Crystal record: HgSc2SeTe3 (P1)

This crystal was derived from HgAl2SeTe3 (P1) by replacing Al by Sc.

Method
We optimised the atoms and lattice with plane-wave HSE06 in our DFT code. We then ran r2SCAN+rVV10 (VASP) on the result. For comparison we relaxed it with r2SCAN (our DFT code) and the machine-learned potential PET-OMat-S.

Computing times, on virtual CPUs of a shared AMD EPYC server
Method | k-points | One run
HSE06 (our DFT code) | 3×3×3 | 96 s on 1 CPU
r2SCAN (our DFT code) | 5×5×5 | 2.6 min on 1 CPU
r2SCAN+rVV10 (VASP) | 5×5×5 | not given
B1WC (VASP) | 3×3×3 | not given
PET-OMat-S | n/a | under 1 s on 1 CPU
One run is the wall time to compute the 7-atom cell from scratch, at fixed geometry with those k-points, plus any analysis of its bands, orbitals and charges, which differs between methods. Semilocal runs correct the energies, forces and stresses of HSE06 (our DFT code) for a coarse k-mesh, and a single run's time leaves them out.

Spin-orbit coupling is left out of the properties listed below, though the crystal holds Hg and Te. The HSE06 k-mesh is coarse, which can put its gap about 0.05 eV off.

Structure
The crystal is triclinic (P1). Its primitive cell in POSCAR format:
HgSc2SeTe3
1.0
6.3498 0.0266 -0.0299
-0.1012 6.2306 -0.0013
-3.0542 -3.1695 6.3159
Sc Se Te Hg
2 1 3 1
Direct
0.2638 0.7338 0.4926
0.5 0.4925 0.0209
0.3701 0.3798 0.2511
0.1235 0.598 0.741
0.6303 0.1414 0.7364
0.8754 0.8951 0.2824
0.983 0.9818 0.9924

Sc has 1 Se at 2.55 and 3 Te at 2.80 to 2.82 Å; Hg has 1 Se at 2.84 and 3 Te at 2.82 Å.

Properties
Property | Method and value
Band gap (eV) | HSE06 gives 1.72, r2SCAN gives 1.24, r2SCAN+rVV10 gives 1.22
Formation energy (eV/atom) | HSE06 gives −0.984, r2SCAN gives −0.969, PET-OMat-S gives −0.805
Volume per atom (Å³) | HSE06 gives 35.61, r2SCAN gives 35.45, PET-OMat-S gives 36.23
Bulk modulus (GPa) | PET-OMat-S gives 16
Harmonic-mean electron mass (m_e) | r2SCAN gives 0.415
Harmonic-mean hole mass (m_e) | r2SCAN gives 1.67
Shear modulus (GPa) | PET-OMat-S gives 6

In HSE06 the gap is indirect.

Stability
At 0 K, HSE06 finds no imaginary vibration at the zone centre, though PBEsol in our DFT code finds a vibration that is very soft or unstable.